Relaxed structures: C5H5FBrN

Hydrostatic pressure was applied to C5H5FBrN. The atoms and the lattice relaxed at each pressure.

C5H5FBrN (P21/m), relaxed in r2SCAN+D3(BJ) (our DFT code):
{"group": "P2_1/m", "cell": {"a": 6.568, "b": 5.956, "c": 8.39, "beta": 106.33}, "sites": [["Br", "2e", 0.436, 0.25, 0.2546], ["C", "2e", 0.0325, 0.75, 0.4451], ["C", "2e", 0.0484, 0.75, 0.1687], ["C", "2e", 0.1554, 0.75, 0.3347], ["C", "2e", 0.188, 0.25, 0.6117], ["C", "2e", 0.2832, 0.25, 0.7801], ["F", "2e", 0.1455, 0.75, 0.0505], ["H", "2e", 0.1134, 0.75, 0.5768], ["H", "2e", 0.2411, 0.25, 0.0158], ["H", "2e", 0.2835, 0.25, 0.5254], ["H", "2e", 0.3263, 0.75, 0.3761], ["H", "2e", 0.4522, 0.25, 0.8373], ["N", "2e", 0.1626, 0.25, 0.8858]]}

C5H5FBrN (P21/m), at 1.5 GPa, relaxed in HSE06+D3 (VASP):
{"group": "P2_1/m", "cell": {"a": 6.431, "b": 5.808, "c": 8.014, "beta": 103.91}, "sites": [["Br", "2e", 0.4506, 0.25, 0.2561], ["C", "2e", 0.033, 0.75, 0.4457], ["C", "2e", 0.06, 0.75, 0.1593], ["C", "2e", 0.1622, 0.75, 0.3298], ["C", "2e", 0.1883, 0.25, 0.6104], ["C", "2e", 0.2782, 0.25, 0.7839], ["F", "2e", 0.1633, 0.75, 0.0346], ["H", "2e", 0.1104, 0.75, 0.5816], ["H", "2e", 0.23, 0.25, 0.0271], ["H", "2e", 0.2884, 0.25, 0.5193], ["H", "2e", 0.3343, 0.75, 0.3716], ["H", "2e", 0.4476, 0.25, 0.8422], ["N", "2e", 0.1518, 0.25, 0.8943]]}

C5H5FBrN (P21/m), at 1.5 GPa, relaxed in rVV10 (our DFT code):
{"group": "P2_1/m", "cell": {"a": 6.368, "b": 5.707, "c": 8.025, "beta": 103.16}, "sites": [["Br", "2e", 0.4573, 0.25, 0.2582], ["C", "2e", 0.0344, 0.75, 0.4439], ["C", "2e", 0.0695, 0.75, 0.1571], ["C", "2e", 0.1692, 0.75, 0.3284], ["C", "2e", 0.1895, 0.25, 0.6135], ["C", "2e", 0.2779, 0.25, 0.7877], ["F", "2e", 0.1783, 0.75, 0.0315], ["H", "2e", 0.1099, 0.75, 0.5801], ["H", "2e", 0.2226, 0.25, 0.0313], ["H", "2e", 0.2934, 0.25, 0.5227], ["H", "2e", 0.3432, 0.75, 0.3713], ["H", "2e", 0.4486, 0.25, 0.8471], ["N", "2e", 0.1458, 0.25, 0.8982]]}

C5H5FBrN (P21/m), at 1.5 GPa, relaxed in r2SCAN+D3(BJ) (our DFT code):
{"group": "P2_1/m", "cell": {"a": 6.367, "b": 5.715, "c": 7.971, "beta": 103.37}, "sites": [["Br", "2e", 0.4552, 0.25, 0.2546], ["C", "2e", 0.0345, 0.75, 0.4454], ["C", "2e", 0.0683, 0.75, 0.1583], ["C", "2e", 0.1681, 0.75, 0.3301], ["C", "2e", 0.1886, 0.25, 0.6123], ["C", "2e", 0.2763, 0.25, 0.7867], ["F", "2e", 0.1748, 0.75, 0.034], ["H", "2e", 0.1096, 0.75, 0.5819], ["H", "2e", 0.2229, 0.25, 0.0302], ["H", "2e", 0.2917, 0.25, 0.5218], ["H", "2e", 0.3414, 0.75, 0.3727], ["H", "2e", 0.4462, 0.25, 0.8465], ["N", "2e", 0.1455, 0.25, 0.8968]]}

C5H5FBrN (P21/m), at 1.5 GPa, relaxed in r2SCAN+D4 (our DFT code):
{"group": "P2_1/m", "cell": {"a": 6.376, "b": 5.728, "c": 8.008, "beta": 103.7}, "sites": [["Br", "2e", 0.4519, 0.25, 0.2524], ["C", "2e", 0.0356, 0.75, 0.4472], ["C", "2e", 0.0669, 0.75, 0.1611], ["C", "2e", 0.168, 0.75, 0.3323], ["C", "2e", 0.1876, 0.25, 0.6102], ["C", "2e", 0.2766, 0.25, 0.7839], ["F", "2e", 0.1724, 0.75, 0.0371], ["H", "2e", 0.1117, 0.75, 0.5833], ["H", "2e", 0.2252, 0.25, 0.0273], ["H", "2e", 0.2898, 0.25, 0.5198], ["H", "2e", 0.3413, 0.75, 0.3746], ["H", "2e", 0.4467, 0.25, 0.8433], ["N", "2e", 0.1469, 0.25, 0.8939]]}

C5H5FBrN (P21/m), at 3 GPa, relaxed in HSE06+D3 (VASP):
{"group": "P2_1/m", "cell": {"a": 6.321, "b": 5.637, "c": 7.781, "beta": 102.72}, "sites": [["Br", "2e", 0.4587, 0.25, 0.2562], ["C", "2e", 0.0353, 0.75, 0.4477], ["C", "2e", 0.0726, 0.75, 0.1551], ["C", "2e", 0.1709, 0.75, 0.3298], ["C", "2e", 0.1879, 0.25, 0.6105], ["C", "2e", 0.2738, 0.25, 0.7883], ["F", "2e", 0.1811, 0.75, 0.0273], ["H", "2e", 0.1095, 0.75, 0.587], ["H", "2e", 0.2186, 0.25, 0.0358], ["H", "2e", 0.2925, 0.25, 0.5175], ["H", "2e", 0.3445, 0.75, 0.3736], ["H", "2e", 0.4439, 0.25, 0.8493], ["N", "2e", 0.1413, 0.25, 0.9004]]}

C5H5FBrN (P21/m), at 3 GPa, relaxed in rVV10 (our DFT code):
{"group": "P2_1/m", "cell": {"a": 6.3, "b": 5.566, "c": 7.747, "beta": 101.83}, "sites": [["Br", "2e", 0.4645, 0.25, 0.2589], ["C", "2e", 0.0373, 0.75, 0.445], ["C", "2e", 0.0843, 0.75, 0.1505], ["C", "2e", 0.1784, 0.75, 0.3271], ["C", "2e", 0.1868, 0.25, 0.6154], ["C", "2e", 0.2695, 0.25, 0.7948], ["F", "2e", 0.1988, 0.75, 0.0215], ["H", "2e", 0.1083, 0.75, 0.5855], ["H", "2e", 0.2065, 0.25, 0.044], ["H", "2e", 0.2952, 0.25, 0.5224], ["H", "2e", 0.3526, 0.75, 0.3725], ["H", "2e", 0.4397, 0.25, 0.8574], ["N", "2e", 0.1314, 0.25, 0.9074]]}

C5H5FBrN (P21/m), at 3 GPa, relaxed in r2SCAN+D3(BJ) (our DFT code):
{"group": "P2_1/m", "cell": {"a": 6.299, "b": 5.557, "c": 7.692, "beta": 102.1}, "sites": [["Br", "2e", 0.4611, 0.25, 0.2549], ["C", "2e", 0.0388, 0.75, 0.4475], ["C", "2e", 0.0849, 0.75, 0.1528], ["C", "2e", 0.1789, 0.75, 0.3301], ["C", "2e", 0.1845, 0.25, 0.6136], ["C", "2e", 0.2664, 0.25, 0.7934], ["F", "2e", 0.1974, 0.75, 0.0255], ["H", "2e", 0.1093, 0.75, 0.5884], ["H", "2e", 0.2052, 0.25, 0.0423], ["H", "2e", 0.2923, 0.25, 0.5211], ["H", "2e", 0.3523, 0.75, 0.3754], ["H", "2e", 0.4357, 0.25, 0.8568], ["N", "2e", 0.1293, 0.25, 0.9055]]}

C5H5FBrN (P21/m), at 3 GPa, relaxed in r2SCAN+D4 (our DFT code):
{"group": "P2_1/m", "cell": {"a": 6.293, "b": 5.57, "c": 7.728, "beta": 102.26}, "sites": [["Br", "2e", 0.4594, 0.25, 0.2528], ["C", "2e", 0.0387, 0.75, 0.4484], ["C", "2e", 0.0823, 0.75, 0.1547], ["C", "2e", 0.1778, 0.75, 0.3311], ["C", "2e", 0.1851, 0.25, 0.6117], ["C", "2e", 0.2683, 0.25, 0.7906], ["F", "2e", 0.194, 0.75, 0.0275], ["H", "2e", 0.1102, 0.75, 0.5887], ["H", "2e", 0.2092, 0.25, 0.0394], ["H", "2e", 0.2922, 0.25, 0.5192], ["H", "2e", 0.3516, 0.75, 0.3757], ["H", "2e", 0.4382, 0.25, 0.8532], ["N", "2e", 0.1322, 0.25, 0.9028]]}

C5H5FBrN (P21/m), at 6 GPa, relaxed in HSE06+D3 (VASP):
{"group": "P2_1/m", "cell": {"a": 6.229, "b": 5.406, "c": 7.429, "beta": 101.58}, "sites": [["Br", "2e", 0.4663, 0.25, 0.2603], ["C", "2e", 0.0395, 0.75, 0.4489], ["C", "2e", 0.0918, 0.75, 0.1464], ["C", "2e", 0.1833, 0.75, 0.3289], ["C", "2e", 0.1845, 0.25, 0.615], ["C", "2e", 0.2634, 0.25, 0.8004], ["F", "2e", 0.208, 0.75, 0.0153], ["H", "2e", 0.1082, 0.75, 0.5946], ["H", "2e", 0.1983, 0.25, 0.0551], ["H", "2e", 0.2952, 0.25, 0.52], ["H", "2e", 0.3576, 0.75, 0.3772], ["H", "2e", 0.4333, 0.25, 0.8671], ["N", "2e", 0.123, 0.25, 0.9145]]}

C5H5FBrN (P21/m), at 6 GPa, relaxed in rVV10 (our DFT code):
{"group": "P2_1/m", "cell": {"a": 6.233, "b": 5.348, "c": 7.47, "beta": 101.11}, "sites": [["Br", "2e", 0.4695, 0.25, 0.2622], ["C", "2e", 0.0385, 0.75, 0.4469], ["C", "2e", 0.0963, 0.75, 0.1446], ["C", "2e", 0.1855, 0.75, 0.3274], ["C", "2e", 0.1861, 0.25, 0.6182], ["C", "2e", 0.2638, 0.25, 0.8038], ["F", "2e", 0.2164, 0.75, 0.013], ["H", "2e", 0.1052, 0.75, 0.5926], ["H", "2e", 0.193, 0.25, 0.0589], ["H", "2e", 0.2989, 0.25, 0.5238], ["H", "2e", 0.3602, 0.75, 0.3765], ["H", "2e", 0.4336, 0.25, 0.8708], ["N", "2e", 0.1199, 0.25, 0.9178]]}

C5H5FBrN (P21/m), at 6 GPa, relaxed in r2SCAN+D3(BJ) (our DFT code):
{"group": "P2_1/m", "cell": {"a": 6.222, "b": 5.332, "c": 7.41, "beta": 101.3}, "sites": [["Br", "2e", 0.4668, 0.25, 0.2603], ["C", "2e", 0.0396, 0.75, 0.4477], ["C", "2e", 0.0967, 0.75, 0.1448], ["C", "2e", 0.1845, 0.25, 0.618], ["C", "2e", 0.1858, 0.75, 0.3285], ["C", "2e", 0.2614, 0.25, 0.8039], ["F", "2e", 0.2149, 0.75, 0.0149], ["H", "2e", 0.1059, 0.75, 0.5938], ["H", "2e", 0.1926, 0.25, 0.0589], ["H", "2e", 0.2968, 0.25, 0.5238], ["H", "2e", 0.3599, 0.75, 0.3773], ["H", "2e", 0.4306, 0.25, 0.8717], ["N", "2e", 0.1184, 0.25, 0.9177]]}

C5H5FBrN (P21/m), at 6 GPa, relaxed in r2SCAN+D4 (our DFT code):
{"group": "P2_1/m", "cell": {"a": 6.221, "b": 5.343, "c": 7.422, "beta": 101.43}, "sites": [["Br", "2e", 0.4655, 0.25, 0.2588], ["C", "2e", 0.0407, 0.75, 0.4485], ["C", "2e", 0.0956, 0.75, 0.1457], ["C", "2e", 0.1836, 0.25, 0.6165], ["C", "2e", 0.1859, 0.75, 0.3289], ["C", "2e", 0.2616, 0.25, 0.8021], ["F", "2e", 0.2132, 0.75, 0.0154], ["H", "2e", 0.108, 0.75, 0.5943], ["H", "2e", 0.1954, 0.25, 0.0577], ["H", "2e", 0.2953, 0.25, 0.5221], ["H", "2e", 0.3602, 0.75, 0.3772], ["H", "2e", 0.4312, 0.25, 0.8693], ["N", "2e", 0.1196, 0.25, 0.9163]]}
